Relaxed structures: AgBiOTe

In AgBiOTe, every Ag atom was replaced by Na or In. Each began in the structure of AgBiOTe, and the atoms and the lattice relaxed within its symmetry.

InBiOTe (P4/nmm), held on the lattice of AgBiOTe, relaxed in PBEsol (GPAW):
{"group": "P4/nmm", "origin": 2, "cell": {"a": 4.059, "c": 9.948}, "sites": [["Bi", "2c", 0.25, 0.25, 0.8855], ["In", "2b", 0.25, 0.75, 0.5], ["O", "2a", 0.25, 0.75, 0], ["Te", "2c", 0.25, 0.25, 0.2579]]}
